Relaxed structures from a DFT study of Au on Si's site in Si3N4 (P31c)

They can include metastable forms and reference structures, such as a clean host or a free molecule. Learned potentials proposed many of the starting structures, and made any amorphous part.

A periodic cell (AuN48Si35, charge -3), relaxed in r2SCAN:
84
Lattice="3.8763 -6.7139 5.6197 -7.7525 0 5.6197 -3.8763 -6.7139 -5.6197" pbc="T T T"
N -3.809 -6.8 -4.024
N -2.684 -8.867 -2.615
N -6.379 -6.756 -2.562
N -2.54 -4.606 -2.607
N -5.052 -9.298 -1.316
N -3.928 -6.594 -1.283
N -8.802 -6.412 -1.264
N -1.021 -6.356 -1.264
N -1.14 -2.637 -1.283
Si -3.604 -8.32 -1.235
Si -5.546 -6.062 -1.19
Si -2.554 -5.561 -1.173
N -5.726 -4.346 -1.169
Si -6.151 -9.582 -0.009
Si -7.958 -7.252 -0.006
Si -0.223 -7.292 -0.006
Si -5.261 -3.234 0.018
Si -2.306 -2.863 -0.007
N -2.863 -8.441 0.191
N -6.32 -6.721 0.219
N -2.678 -4.55 0.219
Au -1.972 -10.257 0.321
N -5.587 -9.011 1.549
N -8.75 -7.05 1.54
N -1.045 -6.976 1.536
N -5.014 -4.022 1.548
N -1.684 -2.299 1.52
Si -10.274 -7.894 1.623
Si -1.607 -0.525 1.643
Si 0.367 -11.806 1.667
Si -2.585 -7.764 1.652
Si -5.503 -7.267 1.651
N -3.916 -6.617 1.733
Si -3.566 -4.961 1.656
N -1.153 -11.295 1.938
N -7.716 -4.475 2.476
N 0.008 -4.484 2.484
N -3.908 -11.186 2.559
Si -4.108 -12.867 2.831
Si -2.318 -10.507 2.805
Si -5.236 -10.145 2.834
Si -7.977 -6.16 2.828
Si -0.209 -6.177 2.802
Si -6.166 -3.808 2.8
Si 1.604 -3.841 2.803
Si -9.068 -3.432 2.776
Si -1.327 -3.43 2.793
N -6.501 -11.319 3.028
N -2.676 -8.796 3.047
N 1.359 -6.866 3.027
N -6.331 -6.678 3.042
N -2.624 -4.568 3.036
N -6.539 -2.128 3.02
N 2.346 -4.599 4.059
N -1.026 -6.383 4.35
N -5.531 -4.383 4.309
N -5.016 -9.34 4.356
Si 2.257 -6.202 4.372
Si -6.474 -12.294 4.469
Si -3.576 -8.401 4.464
N -3.879 -6.69 4.488
Si -5.513 -6.118 4.469
Si -2.556 -5.571 4.455
Si -7.421 -1.721 4.454
N -7.657 -8.843 5.202
N -0.014 -8.938 5.302
N -3.847 -2.218 5.274
Si -6.255 -9.587 5.598
Si -0.214 -7.246 5.62
Si -5.183 -3.265 5.578
N 1.44 -6.769 5.808
N -2.66 -4.557 5.841
N -6.468 -2.144 5.806
N -6.519 -11.305 5.863
N -2.637 -8.771 5.857
N -6.333 -6.619 5.878
N -5.513 -9.033 7.118
N -5.017 -4.048 7.094
Si -5.527 -7.303 7.241
N -1.032 -6.996 7.154
Si -2.57 -7.797 7.273
N -3.893 -6.686 7.284
Si -3.58 -4.981 7.279
N -3.857 -6.767 10.069

A periodic cell (AuN48Si35, atomic moments summing to 0.8 μB), relaxed in r2SCAN:
84
Lattice="3.8763 -6.7139 5.6197 -7.7525 0 5.6197 -3.8763 -6.7139 -5.6197" pbc="T T T"
N -3.859 -6.747 -3.985
N -2.681 -8.888 -2.618
N -6.349 -6.712 -2.575
N -2.598 -4.599 -2.596
N -5.011 -9.351 -1.273
N -8.791 -6.392 -1.259
N -1.027 -6.359 -1.264
N -1.15 -2.633 -1.261
Si -3.575 -8.372 -1.207
N -3.903 -6.671 -1.212
Si -5.531 -6.116 -1.163
Si -2.57 -5.57 -1.165
N -5.63 -4.388 -1.225
Au -1.301 -10.027 -0.28
Si -6.164 -9.598 0.004
Si -7.97 -7.256 0.007
Si -5.238 -3.261 0.016
Si -2.309 -2.889 0.012
Si -0.231 -7.111 0.065
N -2.634 -8.557 0.186
N -6.332 -6.725 0.231
N -2.68 -4.574 0.228
N -5.571 -9.021 1.543
N -8.774 -7.032 1.546
N -5.033 -4.074 1.539
N -1.689 -2.322 1.545
Si -10.3 -7.857 1.63
N -1.062 -6.938 1.567
Si 0.314 -11.754 1.67
N -1.152 -10.941 1.73
Si -2.56 -7.775 1.675
Si -5.517 -7.285 1.655
N -3.903 -6.684 1.679
Si -3.572 -4.994 1.656
Si -1.627 -0.583 1.659
N -0.039 -4.511 2.444
N -3.897 -11.187 2.509
N -7.734 -4.486 2.495
Si 1.521 -3.866 2.69
Si -4.105 -12.875 2.824
Si -2.331 -10.532 2.846
Si -5.242 -10.155 2.814
Si -7.969 -6.165 2.822
Si -0.226 -6.188 2.848
Si -6.174 -3.821 2.8
Si -1.36 -3.454 2.812
Si -9.073 -3.447 2.82
N -6.537 -11.301 3.042
N -2.674 -8.833 3.025
N 1.342 -6.905 3.02
N -2.651 -4.588 3.05
N -6.539 -2.141 3.026
N -6.333 -6.703 3.052
N 2.102 -4.693 4.074
N -5.019 -9.338 4.344
N -5.541 -4.389 4.317
N -1.027 -6.394 4.376
Si 2.219 -6.335 4.395
Si -6.461 -12.311 4.454
Si -3.555 -8.404 4.455
N -3.875 -6.707 4.473
Si -5.497 -6.116 4.454
Si -2.56 -5.582 4.468
Si -7.417 -1.734 4.457
N -0.007 -8.954 5.316
N -3.852 -2.222 5.287
N -7.588 -8.736 5.408
Si -0.233 -7.272 5.645
Si -5.192 -3.264 5.58
Si -6.11 -9.6 5.653
N -6.582 -11.267 5.831
N -2.627 -8.803 5.843
N 1.424 -6.777 5.844
N -2.663 -4.569 5.85
N -6.481 -2.132 5.828
N -6.315 -6.634 5.876
N -5.459 -9.046 7.144
N -5.031 -4.085 7.097
N -1.037 -7.014 7.17
Si -2.568 -7.826 7.274
Si -5.505 -7.315 7.252
N -3.887 -6.703 7.287
Si -3.573 -5.004 7.264
N -3.868 -6.762 10.077

A periodic cell (AuN48Si35, charge +3), relaxed in HSE06:
84
Lattice="3.8763 -6.7139 5.6197 -7.7525 0 5.6197 -3.8763 -6.7139 -5.6197" pbc="T T T"
N -3.878 -6.684 -4.007
N -2.771 -8.836 -2.669
N -6.34 -6.688 -2.559
N -2.637 -4.551 -2.574
N -5.047 -9.361 -1.274
N -1.059 -6.393 -1.294
N -1.262 -2.316 -1.265
Si -3.566 -8.446 -1.166
N -3.871 -6.722 -1.184
N -8.794 -6.428 -1.243
Si -2.596 -5.578 -1.176
N -5.575 -4.407 -1.188
Si -5.494 -6.134 -1.137
Si -6.158 -9.597 0.029
Si -7.937 -7.24 0.016
Si -0.267 -7.099 0.026
Si -5.239 -3.274 0.045
Au -2.537 -11.014 0.096
Si -2.372 -2.887 0.075
N -2.702 -8.915 0.199
N -6.309 -6.744 0.24
N -2.647 -4.571 0.225
N -1.033 -7.073 1.539
N -8.775 -6.977 1.528
N -5.022 -4.119 1.541
N -1.707 -2.279 1.547
N -5.576 -9.043 1.569
Si -2.571 -7.947 1.613
Si -3.563 -5.058 1.645
Si 0.279 -11.684 1.653
N -1.163 -10.84 1.712
Si -10.299 -7.738 1.67
Si -5.488 -7.308 1.653
N -3.853 -6.753 1.65
Si -1.627 -0.542 1.698
Si 1.25 -3.559 2.066
N -0.088 -4.489 2.416
N -3.873 -11.2 2.562
N -7.769 -4.413 2.608
Si -5.226 -10.174 2.824
Si -0.246 -6.18 2.822
Si -7.974 -6.126 2.813
Si -6.141 -3.848 2.81
Si -9.136 -3.394 2.828
Si -1.436 -3.427 2.835
Si -4.107 -12.88 2.86
Si -2.296 -10.54 2.921
N -6.514 -11.343 3.049
N -6.342 -6.677 3.018
N 1.401 -6.735 2.986
N -2.667 -4.606 3.038
N -2.654 -8.857 3.069
N -6.465 -2.164 3.074
N -8.214 -9.433 4.251
N -5.512 -4.42 4.318
N -5.005 -9.349 4.356
Si 2.271 -7.093 4.374
N -1.037 -6.37 4.356
Si -5.496 -6.144 4.423
Si -6.445 -12.328 4.471
Si -3.536 -8.409 4.469
N -3.884 -6.725 4.482
Si -2.592 -5.581 4.462
Si -7.28 -1.788 4.512
N -7.636 -8.87 5.109
N -0.019 -8.918 5.338
N -3.84 -2.204 5.304
Si -5.059 -3.338 5.557
Si -6.017 -9.706 5.658
Si -0.296 -7.241 5.652
N -6.551 -11.301 5.847
N -6.36 -6.698 5.816
N 1.404 -6.656 5.81
N -2.716 -4.563 5.847
N -2.632 -8.821 5.881
N -6.504 -2.325 5.99
N -5.044 -4.159 7.093
N -5.579 -9.012 7.152
Si -5.511 -7.271 7.192
N -1.044 -6.989 7.185
Si -2.554 -7.838 7.301
N -3.887 -6.737 7.298
Si -3.566 -5.042 7.29
N -3.807 -6.836 10.112

A periodic cell (AuN48Si35, charge +2, net moment 1 μB), relaxed in HSE06:
84
Lattice="3.8763 -6.7139 5.6197 -7.7525 0 5.6197 -3.8763 -6.7139 -5.6197" pbc="T T T"
N -3.873 -6.76 -3.981
N -2.643 -8.877 -2.613
N -6.348 -6.69 -2.582
N -2.615 -4.585 -2.62
N -5.017 -9.341 -1.286
N -1.027 -6.334 -1.297
N -5.593 -4.409 -1.252
N -1.166 -2.61 -1.276
Si -3.546 -8.425 -1.21
N -3.873 -6.717 -1.191
N -8.812 -6.35 -1.247
Si -5.513 -6.147 -1.159
Si -2.578 -5.571 -1.174
Au -1.03 -10.072 -0.072
Si -6.177 -9.584 -0.015
Si -7.983 -7.25 0.002
Si -0.218 -7.026 0.026
Si -5.222 -3.273 0.01
Si -2.315 -2.883 0.003
N -2.557 -8.76 0.17
N -6.337 -6.732 0.222
N -2.685 -4.571 0.206
N -5.56 -9.019 1.521
N -8.8 -6.984 1.524
N -1.026 -6.99 1.538
N -5.033 -4.101 1.526
N -1.698 -2.326 1.536
Si -10.294 -7.862 1.626
Si -2.539 -7.828 1.639
Si -5.506 -7.29 1.637
N -3.869 -6.726 1.63
Si -3.564 -5.015 1.637
Si 0.314 -11.807 1.7
N -1.248 -11.027 1.661
Si -1.648 -0.605 1.661
N -0.037 -4.494 2.443
N -3.921 -11.197 2.497
N -7.748 -4.459 2.467
Si 1.517 -3.842 2.713
Si -4.118 -12.88 2.821
Si -5.251 -10.15 2.78
Si -0.245 -6.159 2.839
Si -7.964 -6.138 2.786
Si -6.173 -3.815 2.789
Si -9.076 -3.423 2.819
Si -1.367 -3.447 2.805
Si -2.392 -10.556 2.882
N -6.555 -11.276 3.023
N -2.644 -8.856 3.011
N 1.385 -6.752 3.017
N -6.331 -6.688 3.027
N -2.634 -4.607 3.023
N -6.558 -2.137 3.015
N 2.034 -4.579 4.226
N -4.981 -9.343 4.317
N -5.548 -4.381 4.31
Si -6.489 -12.305 4.398
Si -3.517 -8.388 4.439
N -3.87 -6.706 4.448
N -1.034 -6.405 4.359
Si 2.221 -6.284 4.444
Si -5.484 -6.101 4.424
Si -2.559 -5.577 4.454
Si -7.426 -1.726 4.451
N -7.564 -8.688 5.246
N -0.007 -8.954 5.304
N -3.871 -2.213 5.293
Si -6.052 -9.53 5.607
Si -0.245 -7.278 5.637
Si -5.204 -3.266 5.587
N -6.809 -11.156 5.759
N -2.618 -8.814 5.832
N -2.677 -4.555 5.827
N -6.489 -2.123 5.824
N 1.412 -6.778 5.852
N -6.306 -6.628 5.855
N -5.537 -9.008 7.144
N -5.048 -4.098 7.114
N -1.039 -7.017 7.167
Si -3.576 -4.997 7.236
Si -2.565 -7.83 7.261
Si -5.492 -7.259 7.251
N -3.873 -6.698 7.271
N -3.881 -6.739 10.08

A periodic cell (AuN48Si35, net moment 1 μB), relaxed in HSE06:
84
Lattice="3.8763 -6.7139 5.6197 -7.7525 0 5.6197 -3.8763 -6.7139 -5.6197" pbc="T T T"
N -3.864 -6.767 -3.978
N -2.66 -8.881 -2.619
N -6.372 -6.735 -2.554
N -2.615 -4.588 -2.611
N -5.008 -9.343 -1.284
N -1.021 -6.303 -1.291
N -1.168 -2.619 -1.287
Si -3.522 -8.429 -1.188
N -3.874 -6.712 -1.186
N -8.83 -6.348 -1.231
Si -5.517 -6.15 -1.155
Si -2.572 -5.565 -1.169
N -5.632 -4.417 -1.197
Si -6.168 -9.582 -0.013
Si -7.984 -7.249 0.006
Si -0.196 -7.129 -0.035
Si -5.232 -3.275 0.025
Si -2.314 -2.874 0.003
Au -1.008 -10.04 0.062
N -2.572 -8.76 0.191
N -6.334 -6.745 0.23
N -2.69 -4.562 0.213
N -5.563 -9.02 1.531
N -8.791 -6.999 1.533
N -1.004 -7.018 1.509
N -5.026 -4.088 1.546
N -1.693 -2.317 1.534
Si -10.299 -7.865 1.632
Si -2.528 -7.841 1.63
Si -5.497 -7.287 1.646
N -3.862 -6.719 1.644
Si -3.56 -5.012 1.645
Si 0.257 -11.791 1.73
Si -1.648 -0.582 1.662
N -1.287 -11.131 1.754
N -0.023 -4.497 2.426
N -3.923 -11.2 2.523
N -7.754 -4.45 2.455
Si 1.547 -3.851 2.734
Si -4.124 -12.877 2.838
Si -5.243 -10.151 2.799
Si -0.228 -6.172 2.805
Si -7.968 -6.131 2.795
Si -6.182 -3.814 2.792
Si -9.1 -3.42 2.791
Si -1.34 -3.446 2.799
Si -2.368 -10.577 2.892
N -6.546 -11.283 3.022
N -2.636 -8.859 3.019
N 1.376 -6.794 3.017
N -6.318 -6.649 3.016
N -2.623 -4.599 3.025
N -6.56 -2.131 3.016
N 2.117 -4.58 4.149
N -4.958 -9.355 4.329
N -1.027 -6.406 4.344
N -5.548 -4.374 4.308
Si -6.518 -12.283 4.425
Si -3.515 -8.397 4.437
N -3.863 -6.704 4.45
Si 2.208 -6.23 4.426
Si -5.483 -6.099 4.435
Si -7.438 -1.715 4.45
Si -2.548 -5.578 4.451
N -7.54 -8.668 4.967
N -0.015 -8.955 5.313
N -3.864 -2.211 5.285
Si -6.133 -9.482 5.555
Si -0.239 -7.272 5.632
Si -5.204 -3.257 5.58
N -6.829 -11.141 5.785
N -2.616 -8.803 5.841
N 1.412 -6.781 5.841
N -2.669 -4.557 5.828
N -6.487 -2.115 5.815
N -6.301 -6.623 5.853
N -5.562 -9.009 7.116
N -5.041 -4.081 7.091
Si -5.508 -7.268 7.246
N -1.04 -7.009 7.168
Si -3.582 -4.989 7.243
Si -2.569 -7.818 7.264
N -3.881 -6.693 7.272
N -3.893 -6.74 10.082

A periodic cell (AuN48Si35, charge -1, net moment 2 μB), relaxed in HSE06:
84
Lattice="3.8763 -6.7139 5.6197 -7.7525 0 5.6197 -3.8763 -6.7139 -5.6197" pbc="T T T"
N -3.862 -6.711 -3.987
N -2.704 -8.875 -2.644
N -6.322 -6.677 -2.592
N -2.504 -4.657 -2.574
N -5.024 -9.348 -1.3
N -8.777 -6.397 -1.271
N -1.012 -6.415 -1.261
N -1.14 -2.633 -1.273
Si -3.562 -8.404 -1.199
N -3.88 -6.685 -1.198
Si -5.508 -6.121 -1.152
Si -2.531 -5.604 -1.143
N -5.659 -4.399 -1.138
Au -1.464 -10.34 0.024
Si -6.157 -9.597 -0.008
Si -7.964 -7.261 -0.002
Si -0.232 -7.291 0.01
Si -5.227 -3.249 0.048
Si -2.3 -2.885 -0.002
N -2.737 -8.69 0.227
N -6.319 -6.757 0.224
N -2.669 -4.569 0.226
N -5.57 -9.029 1.54
N -8.766 -7.028 1.534
N -1.048 -7.026 1.528
N -1.684 -2.301 1.524
Si -10.304 -7.836 1.623
N -5.003 -4.059 1.562
Si -1.619 -0.561 1.634
Si 0.355 -11.723 1.718
Si -2.576 -7.824 1.656
Si -5.504 -7.294 1.654
N -3.891 -6.685 1.681
Si -3.556 -5.002 1.656
N -0.974 -10.716 1.954
N -0.034 -4.511 2.401
N -3.845 -11.17 2.517
N -7.71 -4.489 2.493
Si 1.536 -3.842 2.657
Si -4.086 -12.851 2.82
Si -5.209 -10.152 2.817
Si -7.974 -6.168 2.824
Si -0.228 -6.196 2.792
Si -6.161 -3.823 2.805
Si -9.049 -3.454 2.81
Si -1.34 -3.448 2.788
Si -2.291 -10.5 2.937
N -6.487 -11.322 3.022
N 1.347 -6.887 3.001
N -6.328 -6.694 3.035
N -2.626 -4.591 3.036
N -6.535 -2.14 3.022
N -2.688 -8.816 3.062
N 2.223 -4.624 3.948
N -1.023 -6.394 4.343
Si 2.236 -6.247 4.341
N -5.548 -4.397 4.319
N -5.005 -9.354 4.357
Si -7.42 -1.718 4.449
Si -6.452 -12.311 4.455
Si -3.566 -8.397 4.478
N -3.878 -6.697 4.481
Si -5.51 -6.13 4.458
Si -2.554 -5.58 4.458
N -7.637 -8.889 5.215
N 0.003 -8.944 5.32
N -3.844 -2.22 5.263
Si -6.166 -9.625 5.623
Si -0.218 -7.253 5.62
Si -5.186 -3.252 5.556
N -6.332 -6.721 5.845
N 1.437 -6.733 5.811
N -2.654 -4.568 5.842
N -6.468 -2.108 5.812
N -6.547 -11.31 5.859
N -2.613 -8.785 5.858
N -5.026 -4.074 7.048
N -5.493 -9.068 7.133
Si -5.512 -7.337 7.237
N -1.018 -6.993 7.159
Si -2.556 -7.805 7.279
N -3.891 -6.701 7.283
Si -3.576 -4.994 7.264
N -3.865 -6.754 10.063

A periodic cell (AuN48Si35, charge -2, net moment 1 μB), relaxed in HSE06:
84
Lattice="3.8763 -6.7139 5.6197 -7.7525 0 5.6197 -3.8763 -6.7139 -5.6197" pbc="T T T"
N -3.851 -6.743 -4.005
N -2.708 -8.864 -2.636
N -6.352 -6.704 -2.582
N -2.545 -4.629 -2.597
N -5.025 -9.322 -1.286
N -8.785 -6.402 -1.269
N -1.033 -6.385 -1.26
N -1.145 -2.644 -1.276
Si -3.571 -8.353 -1.191
N -3.913 -6.637 -1.235
Si -5.532 -6.095 -1.167
Si -2.559 -5.575 -1.163
N -5.693 -4.376 -1.147
Au -1.652 -10.159 -0.126
Si -6.158 -9.587 0.002
Si -7.965 -7.257 -0.004
Si -0.249 -7.273 0.016
Si -5.244 -3.244 0.039
Si -2.303 -2.877 0.004
N -6.323 -6.741 0.226
N -2.678 -4.56 0.228
N -2.793 -8.522 0.252
N -8.766 -7.038 1.534
N -1.676 -2.307 1.532
N -5.583 -9.015 1.551
Si -10.303 -7.855 1.618
N -1.048 -6.977 1.551
N -5.012 -4.041 1.561
Si -1.617 -0.553 1.643
Si 0.313 -11.738 1.677
Si -2.585 -7.761 1.689
Si -5.511 -7.276 1.66
N -3.915 -6.636 1.733
Si -3.56 -4.971 1.668
N -1.105 -10.952 1.86
N -3.87 -11.169 2.522
N -7.724 -4.486 2.488
N 0.012 -4.5 2.496
Si 1.597 -3.844 2.745
Si -4.102 -12.849 2.823
Si -5.218 -10.148 2.824
Si -7.99 -6.165 2.827
Si -0.212 -6.19 2.824
Si -6.172 -3.827 2.803
Si -9.074 -3.451 2.792
Si -1.314 -3.436 2.811
Si -2.293 -10.518 2.884
N -6.477 -11.33 3.022
N 1.344 -6.912 3.027
N -6.344 -6.686 3.045
N -2.612 -4.576 3.045
N -6.54 -2.147 3.018
N -2.681 -8.816 3.057
N 2.418 -4.699 3.924
N -5.545 -4.396 4.317
N -5.026 -9.339 4.356
N -1.031 -6.396 4.361
Si 2.27 -6.281 4.358
Si -6.464 -12.307 4.466
Si -3.575 -8.404 4.472
N -3.882 -6.697 4.492
Si -5.517 -6.13 4.467
Si -2.559 -5.574 4.468
Si -7.414 -1.745 4.454
N -7.679 -8.864 5.228
N -0.006 -8.945 5.324
N -3.845 -2.217 5.265
Si -6.22 -9.618 5.611
Si -0.22 -7.257 5.629
Si -5.18 -3.259 5.564
N 1.436 -6.758 5.812
N -6.466 -2.134 5.813
N -6.529 -11.309 5.857
N -2.626 -8.78 5.859
N -6.344 -6.687 5.862
N -2.665 -4.56 5.85
N -5.515 -9.059 7.121
N -5.022 -4.056 7.064
Si -5.528 -7.331 7.243
N -1.03 -6.996 7.162
Si -2.569 -7.804 7.28
N -3.902 -6.7 7.292
Si -3.589 -4.99 7.287
N -3.84 -6.794 10.081

A periodic cell (AuN48Si35, charge -3), relaxed in HSE06:
84
Lattice="3.8763 -6.7139 5.6197 -7.7525 0 5.6197 -3.8763 -6.7139 -5.6197" pbc="T T T"
N -3.854 -6.735 -4.019
N -2.699 -8.842 -2.644
N -6.347 -6.707 -2.594
N -2.55 -4.629 -2.615
N -5.064 -9.297 -1.313
N -8.786 -6.406 -1.275
N -1.023 -6.378 -1.265
N -1.139 -2.657 -1.289
Si -3.564 -8.394 -1.181
N -3.897 -6.653 -1.242
Si -5.513 -6.107 -1.179
Si -2.553 -5.582 -1.18
N -5.676 -4.385 -1.162
Au -2.078 -10.389 -0.106
Si -6.163 -9.585 -0.007
Si -7.961 -7.254 -0.011
Si -0.215 -7.306 -0.006
Si -5.243 -3.254 0.03
Si -2.299 -2.882 -0.008
N -6.315 -6.744 0.216
N -2.678 -4.564 0.214
N -2.911 -8.588 0.306
N -8.759 -7.033 1.526
N -1.048 -6.979 1.529
N -1.668 -2.32 1.521
Si 0.305 -11.721 1.645
N -5.601 -9.019 1.553
Si -10.303 -7.844 1.61
N -5.007 -4.047 1.554
Si -1.611 -0.565 1.635
Si -2.578 -7.776 1.681
Si -5.502 -7.281 1.655
N -3.907 -6.637 1.736
Si -3.553 -4.979 1.658
N -1.105 -10.925 1.822
N -3.861 -11.171 2.531
N -7.72 -4.487 2.479
N 0.032 -4.498 2.52
Si -4.101 -12.848 2.82
Si -5.211 -10.151 2.822
Si -7.984 -6.167 2.825
Si -0.208 -6.195 2.808
Si -6.167 -3.832 2.799
Si 1.619 -3.828 2.813
Si -9.077 -3.452 2.768
Si -1.306 -3.443 2.808
Si -2.28 -10.513 2.867
N -6.452 -11.349 3
N 1.339 -6.931 3.031
N -6.331 -6.674 3.039
N -2.604 -4.585 3.033
N -6.53 -2.152 3.01
N -2.663 -8.814 3.067
N 2.508 -4.716 3.91
N -5.012 -9.353 4.35
Si 2.279 -6.283 4.349
N -5.537 -4.389 4.315
N -1.031 -6.407 4.351
Si -7.409 -1.757 4.445
Si -6.476 -12.304 4.456
Si -3.575 -8.412 4.469
N -3.878 -6.701 4.491
Si -5.514 -6.124 4.475
Si -2.556 -5.58 4.461
N -7.664 -8.848 5.189
N -0.006 -8.956 5.316
N -3.851 -2.215 5.263
Si -6.267 -9.597 5.582
Si -0.217 -7.267 5.618
Si -5.181 -3.259 5.578
N -6.529 -11.31 5.84
N 1.445 -6.799 5.797
N -2.673 -4.56 5.838
N -6.468 -2.134 5.81
N -2.622 -8.787 5.857
N -6.335 -6.623 5.885
N -5.511 -9.056 7.104
N -5.017 -4.037 7.083
Si -5.531 -7.329 7.236
N -1.024 -7 7.153
Si -2.567 -7.804 7.275
N -3.898 -6.699 7.29
Si -3.594 -4.984 7.286
N -3.834 -6.813 10.072

A periodic cell (AuN48Si35, charge -1), relaxed in HSE06:
84
Lattice="3.8763 -6.7139 5.6197 -7.7525 0 5.6197 -3.8763 -6.7139 -5.6197" pbc="T T T"
N -3.847 -6.782 -3.972
N -2.657 -8.899 -2.61
N -2.613 -4.596 -2.6
N -6.371 -6.753 -2.545
N -4.994 -9.352 -1.274
N -1.014 -6.307 -1.281
N -1.155 -2.644 -1.282
Si -3.503 -8.438 -1.173
N -3.869 -6.716 -1.18
N -8.828 -6.359 -1.223
Si -5.512 -6.159 -1.15
Si -2.565 -5.572 -1.16
N -5.638 -4.426 -1.175
Si -6.157 -9.592 -0.008
Si -7.978 -7.257 0.01
Si -0.185 -7.155 -0.029
Si -5.227 -3.281 0.035
Si -2.304 -2.878 0.01
Au -1 -10.012 0.157
N -2.583 -8.741 0.219
N -6.327 -6.754 0.239
N -2.685 -4.567 0.223
N -5.56 -9.027 1.54
N -8.778 -7.021 1.543
N -1.006 -7.002 1.509
N -1.679 -2.319 1.54
Si -10.291 -7.887 1.643
Si -2.518 -7.839 1.641
N -5.018 -4.092 1.555
Si 0.26 -11.8 1.731
Si -5.489 -7.293 1.655
N -3.858 -6.715 1.668
Si -3.55 -5.015 1.659
Si -1.638 -0.571 1.655
N -1.305 -11.204 1.777
N -0.002 -4.511 2.442
N -3.916 -11.204 2.541
N -7.748 -4.465 2.458
Si -4.121 -12.882 2.849
Si -5.237 -10.159 2.811
Si -0.209 -6.19 2.81
Si -7.963 -6.147 2.805
Si 1.587 -3.883 2.766
Si -6.179 -3.825 2.795
Si -1.312 -3.454 2.803
Si -9.097 -3.434 2.788
Si -2.352 -10.587 2.9
N -6.529 -11.299 3.027
N -2.622 -8.865 3.033
N 1.352 -6.89 3.027
N -6.309 -6.655 3.025
N -2.611 -4.597 3.035
N -6.553 -2.143 3.019
N 2.234 -4.616 4.083
N -4.957 -9.357 4.335
N -5.539 -4.382 4.308
Si -6.529 -12.288 4.443
Si -3.512 -8.407 4.445
N -1.022 -6.416 4.35
Si 2.215 -6.22 4.386
Si -5.476 -6.106 4.449
N -3.854 -6.709 4.46
Si -2.538 -5.582 4.459
Si -7.431 -1.728 4.455
N -7.538 -8.676 4.95
N -0.009 -8.965 5.325
N -3.851 -2.217 5.278
Si -6.151 -9.497 5.556
Si -0.223 -7.276 5.634
Si -5.192 -3.262 5.577
N -6.782 -11.165 5.815
N 1.425 -6.79 5.827
N -2.66 -4.565 5.839
N -6.474 -2.126 5.816
N -2.612 -8.809 5.851
N -6.294 -6.619 5.865
N -5.542 -9.028 7.108
N -5.029 -4.076 7.078
N -1.033 -7.015 7.172
Si -2.566 -7.821 7.272
Si -5.514 -7.291 7.254
N -3.883 -6.702 7.282
Si -3.586 -4.993 7.259
N -3.885 -6.766 10.085

A periodic cell (AuN48Si35, charge +1, net moment 2 μB), relaxed in HSE06:
84
Lattice="3.8763 -6.7139 5.6197 -7.7525 0 5.6197 -3.8763 -6.7139 -5.6197" pbc="T T T"
N -3.871 -6.76 -3.97
N -2.659 -8.886 -2.613
N -6.351 -6.699 -2.566
N -2.605 -4.596 -2.6
N -5.013 -9.348 -1.279
N -1.022 -6.331 -1.281
N -1.164 -2.623 -1.27
Si -3.536 -8.435 -1.193
N -3.871 -6.721 -1.176
N -8.819 -6.35 -1.23
Si -2.571 -5.577 -1.157
N -5.615 -4.416 -1.2
Si -5.512 -6.151 -1.143
Au -1.039 -10.076 0.01
Si -6.173 -9.588 -0.007
Si -7.984 -7.252 0.014
Si -0.206 -7.082 0.016
Si -5.226 -3.273 0.033
Si -2.314 -2.884 0.012
N -2.574 -8.776 0.196
N -6.335 -6.745 0.236
N -2.687 -4.572 0.221
N -5.563 -9.024 1.534
N -8.797 -6.995 1.539
N -1.02 -7.014 1.534
N -5.028 -4.097 1.548
N -1.696 -2.323 1.544
Si -10.299 -7.865 1.637
Si -2.539 -7.841 1.645
N -3.868 -6.727 1.648
Si 0.294 -11.799 1.731
N -1.245 -11.04 1.744
Si -5.503 -7.294 1.652
Si -3.562 -5.018 1.653
Si -1.648 -0.595 1.663
N -0.035 -4.505 2.433
N -3.916 -11.197 2.523
N -7.747 -4.462 2.472
Si 1.529 -3.856 2.717
Si -4.119 -12.876 2.839
Si -5.247 -10.154 2.799
Si -0.236 -6.175 2.832
Si -7.966 -6.141 2.802
Si -6.176 -3.817 2.799
Si -1.353 -3.454 2.807
Si -9.082 -3.428 2.817
Si -2.38 -10.56 2.918
N -6.548 -11.284 3.03
N -2.642 -8.855 3.033
N 1.368 -6.806 3.024
N -6.327 -6.682 3.037
N -2.63 -4.607 3.034
N -6.558 -2.137 3.025
N 2.104 -4.591 4.143
N -4.975 -9.352 4.335
N -5.549 -4.381 4.316
Si -6.506 -12.301 4.418
N -1.032 -6.409 4.361
Si 2.215 -6.257 4.424
Si -5.485 -6.102 4.442
Si -3.52 -8.393 4.454
N -3.869 -6.707 4.461
Si -2.554 -5.581 4.462
Si -7.432 -1.725 4.46
N -7.555 -8.693 5.129
N -0.009 -8.956 5.321
N -3.866 -2.213 5.292
Si -6.091 -9.523 5.6
Si -0.237 -7.274 5.643
Si -5.203 -3.261 5.585
N -6.826 -11.159 5.783
N 1.415 -6.77 5.849
N -2.672 -4.56 5.838
N -6.487 -2.12 5.827
N -2.618 -8.809 5.85
N -6.303 -6.631 5.864
N -5.543 -9.02 7.14
N -5.045 -4.091 7.098
N -1.036 -7.013 7.178
Si -3.583 -4.995 7.248
Si -2.565 -7.824 7.275
Si -5.502 -7.274 7.259
N -3.879 -6.699 7.283
N -3.888 -6.748 10.086
